Relaxed structures: In2AlPAs2

A uniaxial stress strained In2AlPAs2 along [010]. Positive strain is tensile. Indices refer to the conventional cell of the ordered crystal (Cm). The atoms and the rest of the lattice relaxed, so that the only stress is the imposed one.

In2AlPAs2 (Cm), -0.8% uniaxial strain along [010], relaxed in LDA (GPAW):
{"group": "Cm", "cell": {"a": 13.615, "b": 4.086, "c": 5.837, "beta": 115.22}, "sites": [["Al", "2a", 0.1709, 0, 0.4157], ["As", "2a", 0.0068, 0, 0.0203], ["As", "2a", 0.1675, 0.5, 0.6442], ["In", "2a", 0.3306, 0.5, 0.0896], ["In", "2a", 0.4981, 0, 0.7426], ["P", "2a", 0.3261, 0, 0.3376]]}

In2AlPAs2 (Cm), +0.8% uniaxial strain along [010], relaxed in LDA (GPAW):
{"group": "Cm", "cell": {"a": 13.59, "b": 4.152, "c": 5.786, "beta": 115.04}, "sites": [["Al", "2a", 0.1709, 0, 0.4166], ["As", "2a", 0.0067, 0, 0.0191], ["As", "2a", 0.1675, 0.5, 0.6425], ["In", "2a", 0.3304, 0.5, 0.0911], ["In", "2a", 0.4982, 0, 0.7442], ["P", "2a", 0.3262, 0, 0.3365]]}

In2AlPAs2 (Cm), +1.6% uniaxial strain along [010], relaxed in LDA (GPAW):
{"group": "Cm", "cell": {"a": 13.578, "b": 4.185, "c": 5.76, "beta": 114.95}, "sites": [["Al", "2a", 0.1709, 0, 0.4171], ["As", "2a", 0.0066, 0, 0.0185], ["As", "2a", 0.1675, 0.5, 0.6415], ["In", "2a", 0.3304, 0.5, 0.0919], ["In", "2a", 0.4983, 0, 0.7451], ["P", "2a", 0.3262, 0, 0.336]]}

In2AlPAs2 (Cm), +1.6% uniaxial strain along [010], other dimensions held, relaxed in LDA (GPAW):
{"group": "Cm", "cell": {"a": 13.602, "b": 4.185, "c": 5.812, "beta": 115.13}, "sites": [["Al", "2a", 0.1709, 0, 0.4169], ["As", "2a", 0.0066, 0, 0.0183], ["As", "2a", 0.1676, 0.5, 0.642], ["In", "2a", 0.3304, 0.5, 0.0918], ["In", "2a", 0.4983, 0, 0.745], ["P", "2a", 0.3262, 0, 0.336]]}
